Relaxed structures: ZrSnHf2Si4O16

Biaxial strain was applied to ZrSnHf2Si4O16 in the (001) plane. Positive strain is tensile. Indices refer to the conventional cell of the ordered crystal (Immm). The atoms and the rest of the lattice relaxed, so that the only stress is the imposed one.

ZrSnHf2Si4O16 (Immm), -1.2% biaxial strain in the (001) plane, relaxed in PBE:
{"group": "Immm", "cell": {"a": 6.316, "b": 6.489, "c": 11.991}, "sites": [["Hf", "4i", 0, 0, 0.2487], ["O", "4g", 0, 0.3214, 0], ["O", "4h", 0, 0.3222, 0.5], ["O", "8l", 0, 0.3216, 0.251], ["O", "8m", 0.2218, 0, 0.3739], ["O", "8m", 0.2224, 0, 0.1251], ["Si", "4j", 0, 0.5, 0.1276], ["Si", "4j", 0, 0.5, 0.3771], ["Sn", "2a", 0, 0, 0], ["Zr", "2c", 0, 0, 0.5]]}

ZrSnHf2Si4O16 (Immm), -2.4% biaxial strain in the (001) plane, relaxed in PBE:
{"group": "Immm", "cell": {"a": 6.239, "b": 6.41, "c": 12.102}, "sites": [["Hf", "4i", 0, 0, 0.2488], ["O", "4g", 0, 0.3209, 0], ["O", "4h", 0, 0.3219, 0.5], ["O", "8l", 0, 0.3214, 0.251], ["O", "8m", 0.2218, 0, 0.3738], ["O", "8m", 0.2222, 0, 0.1249], ["Si", "4j", 0, 0.5, 0.1277], ["Si", "4j", 0, 0.5, 0.3771], ["Sn", "2a", 0, 0, 0], ["Zr", "2c", 0, 0, 0.5]]}

ZrSnHf2Si4O16 (Immm), -3.6% biaxial strain in the (001) plane, relaxed in PBE:
{"group": "Immm", "cell": {"a": 6.162, "b": 6.331, "c": 12.226}, "sites": [["Hf", "4i", 0, 0, 0.249], ["O", "4g", 0, 0.3207, 0], ["O", "4h", 0, 0.3218, 0.5], ["O", "8l", 0, 0.3214, 0.2511], ["O", "8m", 0.2215, 0, 0.3738], ["O", "8m", 0.2218, 0, 0.1247], ["Si", "4j", 0, 0.5, 0.1279], ["Si", "4j", 0, 0.5, 0.3771], ["Sn", "2a", 0, 0, 0], ["Zr", "2c", 0, 0, 0.5]]}

ZrSnHf2Si4O16 (Immm), -3.6% biaxial strain in the (001) plane, other dimensions held, relaxed in PBE:
{"group": "Immm", "cell": {"a": 6.162, "b": 6.331, "c": 11.89}, "sites": [["Hf", "4i", 0, 0, 0.2487], ["O", "4g", 0, 0.3207, 0], ["O", "4h", 0, 0.3217, 0.5], ["O", "8l", 0, 0.3214, 0.2513], ["O", "8m", 0.2227, 0, 0.3738], ["O", "8m", 0.2228, 0, 0.1246], ["Si", "4j", 0, 0.5, 0.1273], ["Si", "4j", 0, 0.5, 0.3769], ["Sn", "2a", 0, 0, 0], ["Zr", "2c", 0, 0, 0.5]]}
